Relaxed structures from a DFT study of interstitial Ar in GeTe (R3m)

They can include metastable forms and reference structures, such as a clean host or a free molecule. Learned potentials proposed many of the starting structures, and made any amorphous part.

A periodic cell (ArGe50Te50, charge -2), relaxed in r2SCAN+rVV10:
101
Lattice="10.4285 -6.0209 -7.205 0 12.0418 -7.205 10.4285 6.0209 7.205" pbc="T T T"
Ar 12.523 7.286 -11.17
Ge 10.409 3.631 -10.759
Ge 8.393 7.089 -10.789
Te 10.42 -1.17 -9.37
Te 8.315 2.382 -9.356
Te 6.236 5.986 -9.365
Te 4.183 9.617 -9.404
Te 8.383 9.559 -9.444
Te 12.504 2.42 -9.306
Te 10.318 5.905 -9.163
Te 12.505 9.809 -9.136
Te 16.489 9.793 -9.028
Te 14.609 5.919 -8.938
Ge 8.435 4.827 -7.3
Ge 16.627 4.849 -7.277
Ge 6.258 8.304 -7.332
Ge 6.257 1.227 -7.181
Ge 10.412 1.202 -7.182
Ge 4.182 4.806 -7.165
Ge 12.578 4.801 -7.21
Ge 10.438 8.417 -7.222
Ge 14.565 8.417 -7.152
Ge 18.777 8.426 -7.18
Ge 16.688 12.044 -7.197
Te 6.352 10.814 -6.01
Te 10.308 -3.556 -5.925
Te 2.133 10.751 -5.928
Te 8.325 0.003 -5.756
Te 12.508 -0.021 -5.776
Te 4.188 7.237 -5.752
Te 8.331 7.215 -5.779
Te 10.421 10.842 -5.798
Te 18.8 10.847 -5.762
Te 6.207 3.602 -5.699
Te 10.405 3.594 -5.717
Te 14.63 3.574 -5.715
Te 12.478 7.208 -5.716
Te 16.689 7.225 -5.715
Te 14.585 10.872 -5.715
Ge 5.295 12.729 -4.235
Ge 8.387 2.418 -3.751
Ge 6.288 -1.268 -3.701
Ge 4.203 2.431 -3.684
Ge 12.555 2.442 -3.681
Ge 6.268 6.046 -3.677
Ge 10.449 6.037 -3.666
Ge 14.614 6.034 -3.659
Ge 18.731 6.015 -3.658
Ge 8.329 9.626 -3.652
Ge 12.513 9.6 -3.657
Ge 14.612 13.199 -3.683
Ge 7.392 14.024 -3.676
Ge 10.518 -1.222 -3.626
Ge 16.728 2.406 -3.632
Ge 2.083 6.053 -3.644
Ge 16.666 9.585 -3.634
Ge 10.569 13.206 -3.596
Ge 14.531 -1.147 -3.472
Ge 4.136 9.726 -3.452
Te 2.078 1.211 -2.178
Te 6.275 1.206 -2.242
Te 10.456 1.227 -2.243
Te 12.531 4.847 -2.189
Te 16.661 4.838 -2.191
Te 4.167 4.868 -2.2
Te 8.375 4.852 -2.239
Te 10.418 8.447 -2.177
Te 14.585 8.424 -2.165
Te 12.565 11.989 -2.165
Te 18.744 1.221 -2.109
Te 14.602 1.289 -2.129
Te 6.26 8.436 -2.136
Te 8.431 12.011 -2.12
Te 10.481 15.607 -2.093
Ge 8.443 -0.141 -0.326
Ge 4.158 -0.017 -0.305
Ge 6.308 3.667 -0.329
Ge 1.95 3.646 -0.177
Ge 18.712 3.555 -0.173
Ge 12.524 -0.064 -0.103
Ge 10.586 3.686 -0.118
Ge 12.525 14.419 -0.082
Ge 14.6 3.626 0.048
Ge 4.221 7.182 0.006
Ge 8.332 7.214 0.021
Ge 12.467 7.218 0.03
Ge 10.417 10.826 0.036
Te 8.394 2.311 0.937
Te 4.27 2.508 1.111
Te 6.29 5.953 1.433
Te 12.516 2.48 1.49
Te 16.678 2.476 1.488
Te 10.412 5.993 1.485
Te 14.579 6.057 1.489
Te 8.389 9.586 1.526
Te 12.496 9.639 1.496
Te 10.44 13.25 1.458
Ge 12.511 4.79 3.539
Ge 10.349 8.442 3.567
Ge 8.225 4.456 3.739
Ge 10.465 6.011 7.095

A periodic cell (ArGe50Te50, charge -2), relaxed in r2SCAN+rVV10:
101
Lattice="10.4285 -6.0209 -7.205 0 12.0418 -7.205 10.4285 6.0209 7.205" pbc="T T T"
Ge 10.465 3.567 -10.89
Ge 8.4 7.175 -10.921
Ge 12.528 7.167 -10.899
Te 10.501 -1.17 -9.414
Te 12.538 2.391 -9.449
Te 8.38 2.464 -9.398
Te 6.259 6.103 -9.385
Te 10.446 6.081 -9.405
Te 14.592 6.072 -9.4
Te 4.169 9.737 -9.392
Te 8.351 9.686 -9.394
Te 12.504 9.674 -9.383
Te 16.683 9.676 -9.38
Ge 8.404 4.815 -7.41
Ge 6.379 8.446 -7.394
Ge 12.527 4.732 -7.252
Ge 10.527 8.451 -7.338
Ge 18.67 8.466 -7.3
Ge 10.426 1.144 -7.246
Ge 14.587 8.361 -7.243
Ge 4.182 11.97 -7.228
Ge 12.503 11.988 -7.187
Ge 16.691 11.991 -7.193
Te 4.171 7.419 -5.995
Te 6.334 3.765 -5.946
Te 8.441 7.337 -5.906
Te 8.302 0.077 -5.817
Te 10.415 3.682 -5.796
Te 12.509 7.268 -5.797
Te 16.668 7.278 -5.784
Te 2.058 10.895 -5.775
Te 6.291 10.899 -5.778
Te 10.328 -3.612 -5.654
Te 12.448 0.031 -5.704
Te 14.592 3.753 -5.682
Te 10.485 10.851 -5.719
Te 14.59 10.884 -5.729
Te 18.69 10.858 -5.708
Ar 4.129 2.294 -3.963
Ge 1.778 5.998 -4.04
Ge 4.22 5.365 -3.889
Ge 6.628 6.106 -3.94
Ge 10.481 -1.262 -3.69
Ge 14.605 -1.309 -3.672
Ge 12.524 2.289 -3.714
Ge 16.672 2.297 -3.699
Ge 18.79 5.934 -3.667
Ge 14.601 5.964 -3.681
Ge 4.17 9.559 -3.696
Ge 8.323 9.62 -3.669
Ge 12.457 9.608 -3.693
Ge 16.733 9.617 -3.677
Ge 6.233 13.187 -3.694
Ge 10.364 13.193 -3.726
Ge 6.291 -1.167 -3.59
Ge 8.312 2.298 -3.568
Ge 10.404 5.921 -3.645
Ge 14.589 13.195 -3.647
Te 14.592 1.168 -2.256
Te 10.454 1.244 -2.174
Te 18.726 1.241 -2.151
Te 8.284 4.85 -2.151
Te 12.488 4.848 -2.201
Te 16.703 4.856 -2.205
Te 6.241 8.44 -2.22
Te 10.386 8.496 -2.183
Te 14.588 8.528 -2.182
Te 8.31 12.11 -2.2
Te 12.495 12.115 -2.187
Te 10.412 15.699 -2.187
Te 1.902 1.197 -1.901
Te 6.411 1.206 -1.918
Te 4.163 4.75 -1.395
Ge 12.526 7.105 -0.206
Ge 16.674 7.156 -0.199
Ge 10.336 10.825 -0.222
Ge 14.592 10.823 -0.231
Ge 12.404 14.474 -0.183
Ge 8.297 0.02 -0.114
Ge 14.605 3.498 -0.135
Ge 2.047 3.487 -0.009
Ge 6.279 3.493 -0.002
Ge 10.429 3.543 -0.005
Ge 18.761 3.546 -0.012
Ge 4.172 7.122 -0.008
Ge 8.342 7.145 -0.032
Ge 6.234 10.77 -0.029
Te 14.605 5.895 1.17
Te 12.399 9.771 1.221
Te 10.335 13.361 1.316
Te 12.525 2.471 1.442
Te 16.675 2.475 1.437
Te 10.459 6.076 1.396
Te 8.34 9.698 1.412
Te 4.157 2.393 1.507
Te 6.306 6.048 1.513
Te 8.425 2.414 1.551
Ge 8.287 4.757 3.527
Ge 12.476 4.842 3.618
Ge 10.447 8.31 3.654
Ge 10.467 6.027 7.104

A periodic cell (ArGe25Te25, charge +2), relaxed in HSE06:
51
Lattice="0 0 -10.8076 10.4285 6.0209 -3.6025 0 -12.0418 -3.6025" pbc="T T T"
Te 10.389 -3.689 -16.601
Ge 10.329 -1.284 -14.559
Ge 8.45 -4.844 -14.514
Ge 4.983 -4.371 -14.385
Te 10.284 1.251 -13.175
Te 1.883 -6.16 -13.114
Te 6.423 -6.063 -12.964
Te 8.383 -2.407 -13.014
Te 4.236 -2.276 -12.964
Te 6.251 1.188 -13.021
Te 8.319 4.798 -13.004
Ge 4.136 -7.287 -10.966
Ge 2.034 -3.646 -10.966
Ge 10.217 3.548 -11.016
Ge 10.357 -3.658 -10.855
Ge 6.263 -3.631 -10.914
Ge 8.288 -0.072 -10.856
Ge 6.209 3.548 -10.894
Ge 4.164 -0.007 -10.847
Te 2.073 -8.611 -9.572
Te 6.188 -8.419 -9.458
Te 4.241 -4.8 -9.542
Te 2.081 -1.302 -9.458
Te 8.324 -4.863 -9.37
Te 6.228 -1.232 -9.369
Te 8.358 2.339 -9.385
Te 4.152 2.38 -9.409
Te 10.295 -1.303 -9.201
Ar 2.039 -6.069 -7.627
Ge 8.499 -2.342 -7.471
Ge 2.052 1.123 -7.375
Ge 6.19 -6.095 -7.311
Ge 4.092 -2.462 -7.311
Ge 6.167 1.149 -7.305
Ge 10.196 1.172 -7.326
Ge 8.351 4.78 -7.246
Te 2.052 -10.823 -5.781
Te 6.215 -3.659 -5.782
Te 0 -0.03 -5.818
Te 4.164 -0.044 -5.8
Te 8.277 -0.03 -5.794
Te 10.412 3.578 -5.805
Te 4.362 -7.488 -5.673
Te 1.972 -3.347 -5.672
Ge 3.061 -5.478 -4.52
Ge 4.027 2.225 -3.809
Ge 8.275 2.386 -3.772
Ge 1.961 -8.648 -3.724
Ge 2.024 -1.246 -3.689
Ge 6.305 -1.131 -3.705
Ge 10.354 5.937 -3.701

A periodic cell (ArGe25Te25, charge +1, net moment 1 μB), relaxed in HSE06:
51
Lattice="0 0 -10.8076 10.4285 6.0209 -3.6025 0 -12.0418 -3.6025" pbc="T T T"
Te 10.366 -3.675 -16.58
Ge 8.377 -4.826 -14.506
Ge 4.675 -4.548 -14.522
Ge 10.366 -1.262 -14.538
Te 10.289 1.27 -13.158
Te 6.313 -6.046 -13.01
Te 10.416 -6.005 -13.028
Te 4.195 -2.382 -13.008
Te 8.353 -2.424 -12.969
Te 6.284 1.153 -13.027
Te 8.363 4.82 -13.019
Te 1.916 -6.141 -12.811
Ge 4.14 -7.26 -10.961
Ge 2.06 -3.656 -10.961
Ge 6.26 -3.632 -10.955
Ge 10.313 3.582 -10.959
Ge 10.367 -3.647 -10.873
Ge 8.302 -0.069 -10.872
Ge 4.137 -0.001 -10.894
Ge 6.25 3.537 -10.908
Te 2.09 -8.616 -9.558
Te 6.223 -8.432 -9.46
Te 4.248 -4.795 -9.53
Te 2.085 -1.265 -9.461
Te 8.339 -4.864 -9.417
Te 6.233 -1.216 -9.416
Te 8.428 2.333 -9.351
Te 4.178 2.377 -9.415
Te 10.257 -1.325 -9.178
Ar 2.026 -6.078 -7.63
Ge 8.442 -2.375 -7.459
Ge 2.071 1.131 -7.38
Ge 6.277 -6.083 -7.346
Ge 4.147 -2.396 -7.346
Ge 6.208 1.165 -7.313
Ge 8.344 4.755 -7.292
Ge 10.256 1.151 -7.228
Te 8.274 -0.055 -5.775
Te 4.203 -0.018 -5.814
Te 10.421 3.602 -5.811
Te 2.081 -10.758 -5.748
Te 4.504 -7.47 -5.739
Te 6.173 -3.683 -5.745
Te 2.059 -3.235 -5.736
Ge 2.627 -5.732 -4.644
Ge 4.106 2.289 -3.754
Ge 8.292 2.398 -3.777
Ge 2.035 -1.205 -3.703
Ge 6.285 -1.204 -3.697
Ge 10.389 5.966 -3.71
Ge 1.972 -8.585 -3.625

A periodic cell (ArGe25Te25), relaxed in HSE06:
51
Lattice="0 0 -10.8076 10.4285 6.0209 -3.6025 0 -12.0418 -3.6025" pbc="T T T"
Te 10.417 -3.636 -16.614
Ge 8.323 -4.838 -14.495
Te 10.306 1.273 -13.153
Te 6.266 1.176 -13.051
Te 6.304 -6.031 -13.006
Te 4.201 -2.395 -13.001
Te 8.373 -2.412 -12.955
Te 8.427 4.845 -12.989
Te 2.096 -6.027 -12.616
Ge 0.021 -7.232 -10.966
Ge 4.151 -7.246 -10.954
Ge 10.327 -3.705 -10.962
Ge 2.072 -3.646 -10.953
Ge 6.255 -3.636 -10.983
Ge 8.227 -0.07 -10.963
Ge 6.223 3.59 -10.989
Ge 4.128 -0.03 -10.94
Ge 10.421 3.564 -10.911
Te 2.102 -8.594 -9.547
Te 4.283 -4.774 -9.482
Te 8.357 -4.87 -9.432
Te 2.122 -1.212 -9.428
Te 6.232 -1.195 -9.431
Te 4.214 2.409 -9.437
Te 10.088 -1.419 -9.333
Te 8.487 2.333 -9.324
Ar 2.058 -6.043 -7.592
Ge 8.372 -2.416 -7.457
Ge 2.085 1.133 -7.367
Ge 4.141 -9.648 -7.312
Ge 6.312 -6.061 -7.317
Ge 4.174 -2.377 -7.3
Ge 6.249 1.181 -7.299
Ge 10.19 1.282 -7.278
Ge 8.315 4.756 -7.341
Te -0.001 -0.006 -5.847
Te 4.256 0.028 -5.785
Te 8.329 -0.03 -5.804
Te 6.282 3.618 -5.83
Te 2.107 -10.704 -5.721
Te 4.515 -7.349 -5.692
Te 6.191 -3.671 -5.688
Te 2.162 -3.295 -5.674
Ge 2.001 -6.14 -4.551
Ge 4.444 -4.678 -3.782
Ge 2.064 -1.264 -3.783
Ge 8.294 2.408 -3.769
Ge 2.056 -8.739 -3.684
Ge 6.249 -1.247 -3.684
Ge 10.426 5.986 -3.695
Te 0.036 -2.403 -2.228

A periodic cell (ArGe25Te25, charge -1, net moment 1 μB), relaxed in HSE06:
51
Lattice="0 0 -10.8076 10.4285 6.0209 -3.6025 0 -12.0418 -3.6025" pbc="T T T"
Te 10.184 -3.476 -16.795
Te 8.332 -7.148 -16.544
Ge 8.262 -4.904 -14.351
Ge 10.41 -1.202 -14.359
Te 4.185 -9.56 -13.14
Te 2.036 -6.072 -13.006
Te 6.176 -6.043 -12.962
Te 10.387 1.288 -12.951
Te 4.086 -2.439 -12.926
Te 8.386 -2.409 -12.868
Te 6.249 1.245 -12.936
Te 10.174 -6.134 -12.662
Ge 4.127 0.038 -11.162
Ar 1.797 -10.745 -11.08
Ge 8.397 0.051 -11.072
Ge 2.042 -3.569 -10.988
Ge 6.252 3.6 -11.016
Ge 6.154 -3.711 -10.934
Ge 10.267 -3.643 -10.87
Ge 10.423 3.696 -10.915
Ge 4.034 -7.237 -10.717
Te 6.289 -1.156 -9.688
Te 2.039 -1.265 -9.573
Te 10.351 -1.156 -9.374
Te 8.374 2.466 -9.432
Te 8.224 -4.821 -9.338
Te 4.126 -4.732 -9.307
Te 6.081 -8.471 -9.202
Te 2.05 -8.198 -9.066
Ge 4.626 0.098 -7.833
Ge 10.395 -5.998 -7.395
Ge 8.208 -2.372 -7.413
Ge 4.15 -9.61 -7.267
Ge 1.999 -6.047 -7.283
Ge 6.663 1.535 -7.339
Ge 8.338 4.809 -7.342
Ge 6.182 -6.002 -7.231
Ge 10.401 1.18 -7.226
Ge 4.033 -2.517 -7.103
Te 1.962 -10.827 -5.717
Te 4.111 -7.136 -5.697
Te 6.213 -3.571 -5.729
Te 8.29 0.052 -5.723
Te 10.287 3.574 -5.65
Te 1.984 -3.513 -5.618
Te 4.043 -0.085 -5.148
Ge 1.928 -8.44 -3.797
Ge 4.075 -4.868 -3.696
Ge 6.145 -1.192 -3.681
Ge 8.33 2.479 -3.701
Ge 1.985 -1.24 -3.625

A periodic cell (ArGe25Te25, charge -2), relaxed in HSE06:
51
Lattice="0 0 -10.8076 10.4285 6.0209 -3.6025 0 -12.0418 -3.6025" pbc="T T T"
Te 10.179 -3.543 -16.777
Te 8.336 -7.163 -16.527
Ge 8.194 -4.914 -14.417
Ge 10.389 -1.209 -14.411
Te 2.005 -6.087 -12.991
Te 6.161 -6.064 -12.977
Te 10.41 1.256 -12.981
Te 4.068 -2.467 -12.892
Te 8.386 -2.452 -12.881
Te 6.221 1.217 -12.938
Te 10.151 -6.173 -12.675
Ge 4.123 0.012 -11.175
Ge 8.371 0.017 -11.181
Ar 1.871 -10.794 -11.032
Ge 6.136 -3.757 -10.991
Ge 2.074 -3.56 -11.014
Ge 6.238 3.551 -11.037
Ge 10.232 -3.696 -10.891
Ge 4.018 -7.19 -10.666
Te 6.316 -1.166 -9.739
Te 8.463 2.469 -9.663
Te 2.085 -1.252 -9.572
Te 4.222 2.366 -9.494
Te 8.209 -4.883 -9.354
Te 10.355 -1.182 -9.374
Te 4.149 -4.729 -9.309
Te 5.991 -8.421 -9.005
Te 2.04 -8.193 -9.045
Ge 5.111 0.277 -7.757
Ge 0.002 -2.331 -7.466
Ge 10.39 -6.019 -7.443
Ge 8.15 -2.426 -7.356
Ge 8.307 4.707 -7.42
Ge 1.951 -6.046 -7.267
Ge 4.09 -9.508 -7.218
Ge 6.121 -5.973 -7.218
Ge 7.035 1.793 -7.176
Ge 3.957 -2.043 -7.103
Te 1.923 -10.848 -5.668
Te 4.082 -7.108 -5.662
Te 6.141 -3.529 -5.735
Te 8.24 -0.057 -5.555
Te 10.244 3.519 -5.649
Te 1.928 -3.54 -5.506
Te 4.007 -0.09 -5.101
Ge 1.87 -8.477 -3.824
Ge 0.028 -4.816 -3.738
Ge 3.999 -4.83 -3.695
Ge 6.17 -1.207 -3.736
Ge 8.306 2.441 -3.709
Ge 1.944 -1.285 -3.625

A periodic cell (ArGe25Te25, charge +2), relaxed in DD-RSH-CAM:
51
Lattice="0 0 -10.8076 10.4285 6.0209 -3.6025 0 -12.0418 -3.6025" pbc="T T T"
Te 8.31 -7.234 -16.6
Te 10.387 -3.69 -16.578
Ge 10.321 -1.287 -14.571
Ge 8.435 -4.845 -14.532
Ge 4.969 -4.378 -14.38
Te 10.28 1.252 -13.156
Te 1.895 -6.153 -13.07
Te 8.376 -2.412 -12.993
Te 6.259 1.179 -13.005
Te 6.421 -6.075 -12.94
Te 4.225 -2.272 -12.939
Ge 4.131 -7.285 -10.973
Ge 2.032 -3.651 -10.973
Ge 10.225 3.549 -11.036
Ge 10.364 -3.656 -10.879
Ge 6.266 -3.63 -10.93
Ge 8.293 -0.067 -10.881
Ge 4.165 -0.004 -10.858
Ge 6.214 3.545 -10.899
Te 2.072 -8.615 -9.554
Te 4.242 -4.798 -9.535
Te 6.19 -8.422 -9.444
Te 8.329 -4.854 -9.355
Te 2.079 -1.3 -9.444
Te 6.238 -1.232 -9.356
Te 8.36 2.34 -9.373
Te 4.153 2.382 -9.389
Te 10.426 6.003 -9.404
Te 10.318 -1.291 -9.195
Ar 2.053 -6.061 -7.63
Ge 8.489 -2.347 -7.475
Ge 2.053 1.121 -7.385
Ge 6.19 -6.092 -7.346
Ge 4.096 -2.462 -7.346
Ge 6.168 1.145 -7.319
Ge 10.202 1.162 -7.331
Ge 8.356 4.779 -7.256
Te 2.054 -10.821 -5.769
Te 6.223 -3.654 -5.788
Te 4.168 -0.056 -5.792
Te 8.274 -0.032 -5.77
Te 10.416 3.576 -5.786
Te 4.373 -7.513 -5.688
Te 1.957 -3.325 -5.688
Ge 3.034 -5.493 -4.534
Ge 4.033 2.232 -3.829
Ge 8.273 2.388 -3.782
Ge 1.958 -8.637 -3.728
Ge 2.025 -1.24 -3.694
Ge 6.297 -1.144 -3.723
Ge 10.351 5.94 -3.716

A periodic cell (ArGe25Te25, charge +1, net moment 1 μB), relaxed in DD-RSH-CAM:
51
Lattice="0 0 -10.8076 10.4285 6.0209 -3.6025 0 -12.0418 -3.6025" pbc="T T T"
Te 8.351 -7.215 -16.609
Te 10.362 -3.668 -16.556
Ge 8.368 -4.834 -14.519
Ge 4.654 -4.56 -14.517
Ge 10.371 -1.261 -14.529
Te 10.266 1.283 -13.144
Te 6.305 -6.059 -12.981
Te 10.422 -6.006 -13.015
Te 4.18 -2.382 -12.979
Te 6.288 1.155 -13.015
Te 8.343 -2.428 -12.942
Te 1.924 -6.136 -12.756
Ge 4.137 -7.256 -10.953
Ge 2.062 -3.661 -10.953
Ge 6.263 -3.631 -10.97
Ge 10.316 3.581 -10.984
Ge 10.371 -3.651 -10.907
Ge 8.302 -0.059 -10.909
Ge 4.143 0.006 -10.905
Ge 6.257 3.531 -10.911
Te 2.091 -8.643 -9.542
Te 4.267 -4.786 -9.521
Te 6.229 -8.432 -9.449
Te 8.344 -4.858 -9.411
Te 2.083 -1.259 -9.45
Te 6.247 -1.215 -9.409
Te 4.179 2.389 -9.396
Te 8.433 2.336 -9.339
Te 10.266 -1.314 -9.189
Ar 2.03 -6.076 -7.636
Ge 8.424 -2.389 -7.47
Ge 6.285 -6.072 -7.388
Ge 4.159 -2.396 -7.39
Ge 2.074 1.125 -7.397
Ge 6.208 1.158 -7.324
Ge 8.352 4.754 -7.305
Ge 10.263 1.145 -7.232
Te 4.51 -7.464 -5.755
Te 2.067 -3.233 -5.754
Te 4.199 -0.035 -5.802
Te 2.085 -10.757 -5.739
Te 6.19 -3.675 -5.745
Te 8.281 -0.063 -5.75
Ge 2.586 -5.755 -4.636
Ge 4.11 2.293 -3.779
Ge 8.287 2.405 -3.793
Ge 2.033 -1.2 -3.705
Ge 6.271 -1.21 -3.713
Ge 10.381 5.973 -3.723
Ge 1.967 -8.575 -3.63
Te 0.001 -2.419 -2.188

A periodic cell (ArGe25Te25), relaxed in DD-RSH-CAM:
51
Lattice="0 0 -10.8076 10.4285 6.0209 -3.6025 0 -12.0418 -3.6025" pbc="T T T"
Te 10.406 -3.632 -16.581
Ge 2.047 -8.724 -14.476
Ge 8.317 -4.849 -14.509
Te 10.277 1.287 -13.143
Te 6.292 -6.037 -12.986
Te 4.188 -2.403 -12.977
Te 6.261 1.182 -13.039
Te 8.424 4.849 -12.974
Te 8.372 -2.412 -12.936
Te 2.093 -6.029 -12.588
Ge 0.024 -7.233 -10.955
Ge 10.335 -3.711 -10.992
Ge 6.264 -3.633 -11.004
Ge 8.225 -0.058 -10.996
Ge 4.136 -0.032 -10.954
Ge 6.236 3.579 -10.991
Ge 4.154 -7.249 -10.944
Ge 2.07 -3.641 -10.943
Ge 10.414 3.55 -10.941
Te 2.101 -8.625 -9.534
Te 4.306 -4.761 -9.476
Te 8.363 -4.864 -9.419
Te 2.119 -1.21 -9.413
Te 6.249 -1.196 -9.414
Te 4.223 2.415 -9.411
Te 10.106 -1.403 -9.343
Te 8.475 2.337 -9.32
Ar 2.063 -6.034 -7.607
Ge 8.367 -2.425 -7.467
Ge 6.317 -6.056 -7.359
Ge 2.083 1.128 -7.381
Ge 8.318 4.76 -7.358
Ge 4.129 -9.647 -7.343
Ge 4.181 -2.378 -7.34
Ge 6.251 1.17 -7.311
Ge 10.199 1.274 -7.269
Te 0.002 -0.014 -5.836
Te 4.252 0.021 -5.771
Te 8.334 -0.041 -5.771
Te 6.285 3.621 -5.819
Te 2.106 -10.717 -5.718
Te 4.506 -7.339 -5.7
Te 6.212 -3.663 -5.689
Te 2.169 -3.304 -5.681
Ge 2.004 -6.135 -4.55
Ge 4.436 -4.682 -3.8
Ge 2.059 -1.251 -3.781
Ge 8.284 2.412 -3.784
Ge 6.237 -1.249 -3.7
Ge 10.416 5.995 -3.709
Te 0.041 -2.395 -2.2

A periodic cell (ArGe25Te25, charge -1, net moment 1 μB), relaxed in DD-RSH-CAM:
51
Lattice="0 0 -10.8076 10.4285 6.0209 -3.6025 0 -12.0418 -3.6025" pbc="T T T"
Te 10.176 -3.473 -16.779
Te 8.334 -7.148 -16.527
Ge 8.257 -4.905 -14.37
Ge 10.411 -1.206 -14.386
Te 4.186 -9.554 -13.12
Te 2.037 -6.072 -12.99
Te 6.174 -6.049 -12.948
Te 4.088 -2.441 -12.908
Te 8.382 -2.407 -12.86
Te 6.251 1.243 -12.924
Te 10.39 1.288 -12.938
Te 10.195 -6.122 -12.658
Ge 4.128 0.041 -11.17
Ar 1.795 -10.741 -11.07
Ge 8.401 0.059 -11.089
Ge 2.046 -3.571 -11.002
Ge 6.255 3.597 -11.032
Ge 6.154 -3.718 -10.948
Ge 10.265 -3.642 -10.882
Ge 4.035 -7.244 -10.738
Te 6.299 -1.159 -9.682
Te 2.038 -1.268 -9.556
Te 10.347 -1.152 -9.355
Te 8.385 2.47 -9.421
Te 8.223 -4.824 -9.317
Te 4.124 -4.74 -9.294
Te 6.086 -8.465 -9.192
Te 2.048 -8.213 -9.059
Ge 4.621 0.088 -7.845
Ge 10.396 -5.995 -7.401
Ge 8.209 -2.368 -7.427
Ge 8.329 4.805 -7.352
Ge 4.15 -9.602 -7.275
Ge 1.997 -6.037 -7.292
Ge 0.003 -2.323 -7.34
Ge 6.662 1.534 -7.349
Ge 6.18 -6.003 -7.249
Ge 10.398 1.18 -7.241
Ge 4.025 -2.518 -7.122
Te 1.96 -10.825 -5.703
Te 4.107 -7.137 -5.679
Te 6.214 -3.569 -5.717
Te 8.286 0.049 -5.704
Te 1.977 -3.517 -5.599
Te 10.289 3.577 -5.635
Te 4.038 -0.075 -5.145
Ge 1.927 -8.441 -3.803
Ge 4.075 -4.865 -3.711
Ge 6.153 -1.198 -3.695
Ge 8.328 2.476 -3.716
Ge 1.982 -1.243 -3.628

A periodic cell (ArGe25Te25, charge -2), relaxed in DD-RSH-CAM:
51
Lattice="0 0 -10.8076 10.4285 6.0209 -3.6025 0 -12.0418 -3.6025" pbc="T T T"
Te 10.166 -3.532 -16.755
Te 8.337 -7.17 -16.513
Ge 8.185 -4.909 -14.452
Ge 10.394 -1.218 -14.45
Te 2.003 -6.09 -12.961
Te 6.167 -6.075 -12.962
Te 10.41 1.254 -12.97
Te 4.077 -2.454 -12.874
Te 8.375 -2.452 -12.871
Te 6.218 1.212 -12.922
Te 10.172 -6.167 -12.674
Ge 4.126 0.019 -11.17
Ge 8.37 0.025 -11.19
Ge 6.234 3.551 -11.053
Ar 1.876 -10.792 -11.027
Ge 6.134 -3.758 -11.008
Ge 2.071 -3.569 -11.022
Ge 10.231 -3.705 -10.908
Ge 4.011 -7.192 -10.696
Te 6.327 -1.18 -9.735
Te 2.081 -1.262 -9.556
Te 8.482 2.482 -9.648
Te 4.218 2.388 -9.475
Te 10.349 -1.176 -9.354
Te 8.205 -4.883 -9.324
Te 4.147 -4.731 -9.288
Te 6.003 -8.41 -9.008
Te 2.037 -8.209 -9.036
Ge 5.108 0.268 -7.75
Ge 0.02 -2.325 -7.507
Ge 10.382 -6.014 -7.441
Ge 8.154 -2.429 -7.378
Ge 8.3 4.705 -7.427
Ge 1.947 -6.027 -7.275
Ge 4.08 -9.515 -7.228
Ge 6.116 -5.969 -7.239
Ge 7.047 1.796 -7.199
Ge 3.944 -2.058 -7.147
Te 1.928 -10.844 -5.651
Te 6.141 -3.53 -5.714
Te 4.076 -7.111 -5.642
Te 10.247 3.521 -5.621
Te 1.938 -3.534 -5.503
Te 8.251 -0.056 -5.547
Te 4.005 -0.091 -5.101
Ge 1.879 -8.474 -3.82
Ge 0.02 -4.819 -3.752
Ge 4 -4.824 -3.709
Ge 6.182 -1.219 -3.74
Ge 8.294 2.429 -3.723
Ge 1.923 -1.28 -3.624
